Relaxed structures: Na3HfF8

Biaxial strain was applied to Na3HfF8 in the (010) plane. Positive strain is tensile. Indices refer to the conventional cell of the ordered crystal (Cmcm). The atoms and the rest of the lattice relaxed, so that the only stress is the imposed one.

Na3HfF8 (Cmcm), relaxed in PBE (VASP):
{"group": "Cmcm", "cell": {"a": 7.518, "b": 14.425, "c": 7.109}, "sites": [["F", "8f", 0, 0.0564, 0.5877], ["F", "8f", 0, 0.3632, 0.0332], ["F", "8g", 0.1901, 0.2568, 0.75], ["F", "8g", 0.1955, 0.4491, 0.75], ["Hf", "4c", 0, 0.353, 0.75], ["Na", "4c", 0, 0.0844, 0.25], ["Na", "8g", 0.2286, 0.3932, 0.25]]}

Na3HfF8 (Cmcm), -1.5% biaxial strain in the (010) plane, relaxed in PBE (VASP):
{"group": "Cmcm", "cell": {"a": 7.412, "b": 14.492, "c": 7.005}, "sites": [["F", "8f", 0, 0.0568, 0.5866], ["F", "8f", 0, 0.3626, 0.0365], ["F", "8g", 0.1935, 0.2569, 0.75], ["F", "8g", 0.1963, 0.4488, 0.75], ["Hf", "4c", 0, 0.3522, 0.75], ["Na", "4c", 0, 0.086, 0.25], ["Na", "8g", 0.23, 0.3938, 0.25]]}

Na3HfF8 (Cmcm), -3% biaxial strain in the (010) plane, relaxed in PBE (VASP):
{"group": "Cmcm", "cell": {"a": 7.299, "b": 14.565, "c": 6.898}, "sites": [["F", "8f", 0, 0.0571, 0.085], ["F", "8f", 0, 0.3615, 0.5398], ["F", "8g", 0.1968, 0.4483, 0.25], ["F", "8g", 0.1974, 0.2568, 0.25], ["Hf", "4c", 0, 0.351, 0.25], ["Na", "4c", 0, 0.0882, 0.75], ["Na", "8g", 0.2314, 0.3948, 0.75]]}

Na3HfF8 (Cmcm), -4.5% biaxial strain in the (010) plane, relaxed in PBE (VASP) (doubtful):
{"group": "Cmcm", "cell": {"a": 7.186, "b": 14.637, "c": 6.791}, "sites": [["F", "8f", 0, 0.0574, 0.0831], ["F", "8f", 0, 0.3602, 0.5432], ["F", "8g", 0.1972, 0.4476, 0.25], ["F", "8g", 0.2016, 0.2566, 0.25], ["Hf", "4c", 0, 0.3495, 0.25], ["Na", "4c", 0, 0.0922, 0.75], ["Na", "8g", 0.2328, 0.3963, 0.75]]}

Na3HfF8 (Cmcm), -4.5% biaxial strain in the (010) plane, other dimensions held, relaxed in PBE (VASP):
{"group": "Cmcm", "cell": {"a": 7.186, "b": 14.428, "c": 6.791}, "sites": [["F", "8f", 0, 0.0584, 0.0817], ["F", "8f", 0, 0.3599, 0.5432], ["F", "8g", 0.1977, 0.4491, 0.25], ["F", "8g", 0.2037, 0.2572, 0.25], ["Hf", "4c", 0, 0.3503, 0.25], ["Na", "4c", 0, 0.0947, 0.75], ["Na", "8g", 0.2331, 0.3957, 0.75]]}
